Relaxed structures: Ti2Ru3Al

In Ti2Ru3Al, every Ru atom was replaced by Co, Ni or Ir. Each began in the structure of Ti2Ru3Al, and the atoms and the lattice relaxed within its symmetry.

Ti2Ru3Al (P4/mmm), relaxed in PBEsol (our DFT code):
{"group": "P4/mmm", "cell": {"a": 3.032, "c": 9.019}, "sites": [["Al", "1b", 0, 0, 0.5], ["Ru", "1c", 0.5, 0.5, 0], ["Ru", "2h", 0.5, 0.5, 0.3341], ["Ti", "2g", 0, 0, 0.1719]]}

Ti2Ru3Al (P4/mmm), relaxed in MS-PBEl (VASP):
{"group": "P4/mmm", "cell": {"a": 3.052, "c": 9.081}, "sites": [["Al", "1b", 0, 0, 0.5], ["Ru", "1c", 0.5, 0.5, 0], ["Ru", "2h", 0.5, 0.5, 0.3348], ["Ti", "2g", 0, 0, 0.1721]]}

Ti2Ru3Al (P4/mmm), relaxed in HISS (our DFT code):
{"group": "P4/mmm", "cell": {"a": 3.025, "c": 9.011}, "sites": [["Al", "1b", 0, 0, 0.5], ["Ru", "1c", 0.5, 0.5, 0], ["Ru", "2h", 0.5, 0.5, 0.3349], ["Ti", "2g", 0, 0, 0.172]]}

Ti2Co3Al (P4/mmm), spin-polarized, relaxed in AM05 (VASP):
{"group": "P4/mmm", "cell": {"a": 2.9, "c": 8.718}, "sites": [["Al", "1b", 0, 0, 0.5], ["Co", "1c", 0.5, 0.5, 0], ["Co", "2h", 0.5, 0.5, 0.3345], ["Ti", "2g", 0, 0, 0.1724]]}

Ti2Co3Al (P4/mmm), spin-polarized, relaxed in MS-PBEl (VASP):
{"group": "P4/mmm", "cell": {"a": 2.947, "c": 8.817}, "sites": [["Al", "1b", 0, 0, 0.5], ["Co", "1c", 0.5, 0.5, 0], ["Co", "2h", 0.5, 0.5, 0.3353], ["Ti", "2g", 0, 0, 0.1735]]}

Ti2Ni3Al (P4/mmm), unstable to distortion according to a learned potential, relaxed in AM05 (VASP):
{"group": "P4/mmm", "cell": {"a": 2.9, "c": 9.02}, "sites": [["Al", "1b", 0, 0, 0.5], ["Ni", "1c", 0.5, 0.5, 0], ["Ni", "2h", 0.5, 0.5, 0.34], ["Ti", "2g", 0, 0, 0.1714]]}

Ti2Ni3Al (P4/mmm), unstable to distortion according to a learned potential, relaxed in r2SCAN (our DFT code):
{"group": "P4/mmm", "cell": {"a": 2.921, "c": 9.037}, "sites": [["Al", "1b", 0, 0, 0.5], ["Ni", "1c", 0.5, 0.5, 0], ["Ni", "2h", 0.5, 0.5, 0.3399], ["Ti", "2g", 0, 0, 0.1722]]}

Ti2Ni3Al (P4/mmm), unstable to distortion according to a learned potential, relaxed in MS-PBEl (VASP):
{"group": "P4/mmm", "cell": {"a": 2.926, "c": 9.05}, "sites": [["Al", "1b", 0, 0, 0.5], ["Ni", "1c", 0.5, 0.5, 0], ["Ni", "2h", 0.5, 0.5, 0.34], ["Ti", "2g", 0, 0, 0.1723]]}

Ti2Ni3Al (P4/mmm), unstable to distortion according to a learned potential, relaxed in HSE06 (our DFT code):
{"group": "P4/mmm", "cell": {"a": 2.945, "c": 8.913}, "sites": [["Al", "1b", 0, 0, 0.5], ["Ni", "1c", 0.5, 0.5, 0], ["Ni", "2h", 0.5, 0.5, 0.3365], ["Ti", "2g", 0, 0, 0.1722]]}

Ti2Ni3Al (P4/mmm), unstable to distortion according to a learned potential, relaxed in HISS (our DFT code):
{"group": "P4/mmm", "cell": {"a": 2.929, "c": 8.906}, "sites": [["Al", "1b", 0, 0, 0.5], ["Ni", "1c", 0.5, 0.5, 0], ["Ni", "2h", 0.5, 0.5, 0.3375], ["Ti", "2g", 0, 0, 0.1721]]}

Ti2Ir3Al (P4/mmm), relaxed in AM05 (VASP):
{"group": "P4/mmm", "cell": {"a": 2.899, "c": 10.095}, "sites": [["Al", "1b", 0, 0, 0.5], ["Ir", "1c", 0.5, 0.5, 0], ["Ir", "2h", 0.5, 0.5, 0.3417], ["Ti", "2g", 0, 0, 0.1721]]}

Ti2Ir3Al (P4/mmm), relaxed in r2SCAN (our DFT code):
{"group": "P4/mmm", "cell": {"a": 2.919, "c": 10.138}, "sites": [["Al", "1b", 0, 0, 0.5], ["Ir", "1c", 0.5, 0.5, 0], ["Ir", "2h", 0.5, 0.5, 0.343], ["Ti", "2g", 0, 0, 0.1732]]}

Ti2Ir3Al (P4/mmm), relaxed in MS-PBEl (VASP):
{"group": "P4/mmm", "cell": {"a": 2.914, "c": 10.149}, "sites": [["Al", "1b", 0, 0, 0.5], ["Ir", "1c", 0.5, 0.5, 0], ["Ir", "2h", 0.5, 0.5, 0.3426], ["Ti", "2g", 0, 0, 0.1731]]}

Ti2Ir3Al (P4/mmm), relaxed in HSE06 (our DFT code):
{"group": "P4/mmm", "cell": {"a": 2.919, "c": 10.058}, "sites": [["Al", "1b", 0, 0, 0.5], ["Ir", "1c", 0.5, 0.5, 0], ["Ir", "2h", 0.5, 0.5, 0.3422], ["Ti", "2g", 0, 0, 0.1743]]}

Ti2Ir3Al (P4/mmm), relaxed in HISS (our DFT code):
{"group": "P4/mmm", "cell": {"a": 2.91, "c": 10.022}, "sites": [["Al", "1b", 0, 0, 0.5], ["Ir", "1c", 0.5, 0.5, 0], ["Ir", "2h", 0.5, 0.5, 0.3426], ["Ti", "2g", 0, 0, 0.1746]]}

Ti2Ni3Al (P4/mmm), held on the lattice of Ti2Ru3Al, relaxed in PBEsol (our DFT code):
{"group": "P4/mmm", "cell": {"a": 3.032, "c": 9.019}, "sites": [["Al", "1b", 0, 0, 0.5], ["Ni", "1c", 0.5, 0.5, 0], ["Ni", "2h", 0.5, 0.5, 0.3341], ["Ti", "2g", 0, 0, 0.1705]]}

Ti2Ni3Al (P4/mmm), held on the lattice of Ti2Ru3Al, relaxed in AM05 (VASP):
{"group": "P4/mmm", "cell": {"a": 3.027, "c": 9.007}, "sites": [["Al", "1b", 0, 0, 0.5], ["Ni", "1c", 0.5, 0.5, 0], ["Ni", "2h", 0.5, 0.5, 0.3349], ["Ti", "2g", 0, 0, 0.1703]]}

Ti2Ni3Al (P4/mmm), held on the lattice of Ti2Ru3Al, relaxed in r2SCAN (our DFT code):
{"group": "P4/mmm", "cell": {"a": 3.047, "c": 9.065}, "sites": [["Al", "1b", 0, 0, 0.5], ["Ni", "1c", 0.5, 0.5, 0], ["Ni", "2h", 0.5, 0.5, 0.333], ["Ti", "2g", 0, 0, 0.1714]]}

Ti2Ni3Al (P4/mmm), held on the lattice of Ti2Ru3Al, relaxed in MS-PBEl (VASP):
{"group": "P4/mmm", "cell": {"a": 3.052, "c": 9.081}, "sites": [["Al", "1b", 0, 0, 0.5], ["Ni", "1c", 0.5, 0.5, 0], ["Ni", "2h", 0.5, 0.5, 0.3328], ["Ti", "2g", 0, 0, 0.171]]}

Ti2Ni3Al (P4/mmm), held on the lattice of Ti2Ru3Al, relaxed in HSE06 (our DFT code):
{"group": "P4/mmm", "cell": {"a": 3.034, "c": 9.036}, "sites": [["Al", "1b", 0, 0, 0.5], ["Ni", "1c", 0.5, 0.5, 0], ["Ni", "2h", 0.5, 0.5, 0.3234], ["Ti", "2g", 0, 0, 0.1712]]}

Ti2Ni3Al (P4/mmm), held on the lattice of Ti2Ru3Al, relaxed in HISS (our DFT code):
{"group": "P4/mmm", "cell": {"a": 3.025, "c": 9.011}, "sites": [["Al", "1b", 0, 0, 0.5], ["Ni", "1c", 0.5, 0.5, 0], ["Ni", "2h", 0.5, 0.5, 0.3216], ["Ti", "2g", 0, 0, 0.1708]]}
